Computed properties of HfMg5 (Cmmm)

This crystal was built from HfAl5 (Cmmm) by replacing Al by Mg.

Structure relaxed by r2SCAN in our DFT code. Relaxed separately: the hybrid HSE06 (our DFT code), PBEsol (our DFT code) and the machine-learned potential PET-MAD-S 1.6.

Computing times, on virtual CPUs of a shared AMD EPYC server
Method | k-points | One run
r2SCAN (our DFT code) | 9×9×9 | 77 s on 1 CPU
PBEsol (our DFT code) | 9×9×9 | 43 s on 1 CPU
LAK (VASP) | 9×9×9 | not given
HSE06 (our DFT code) | 7×7×7 | 37 s on 6 CPUs
PET-MAD-S 1.6 | n/a | under 1 s on 1 CPU
One run is the wall time to compute the 6-atom cell from scratch, at fixed geometry with those k-points, plus any analysis of its bands, orbitals and charges, which differs between methods.

HSE06 tends to make a metal's bands too wide and its moments too large, so a GGA is often nearer to measurement. The density of states is a broadened average over interpolated bands, and can be 20% or more from the value at the Fermi level itself.

The crystal is orthorhombic (Cmmm). Its primitive cell in extended XYZ format, in Å:
6
Lattice="0 2.2008 -6.4916 0 2.2008 6.4916 4.6051 0 0" pbc="T T T"
Mg 2.303 2.201 0
Mg 0 2.201 -2.194
Mg 0 2.201 2.194
Mg 2.303 2.201 -4.4
Mg 2.303 2.201 4.4
Hf 0 0 0

Property | r2SCAN | HSE06 | PBEsol | PET-MAD-S 1.6
Formation energy (eV/atom) | 0.117 | 0.125 | 0.114 | 0.106
Volume per atom (Å³) | 21.93 | 22.09 | 21.69 | 22.00
Bulk modulus (GPa) | n/a | 48 | 48 | 48
Density of states at E_F (states/eV per atom) | 0.61 | 0.46 | 0.66 | n/a
Highest phonon at Γ (cm⁻¹) | 266 | 261 | 259 | 261

It has no band gap in r2SCAN, and the states at the Fermi level are mainly Hf d and Mg p. It has none in HSE06 either.

At 0 K, r2SCAN finds no imaginary vibration at the zone centre. In r2SCAN it is unstable against its elements.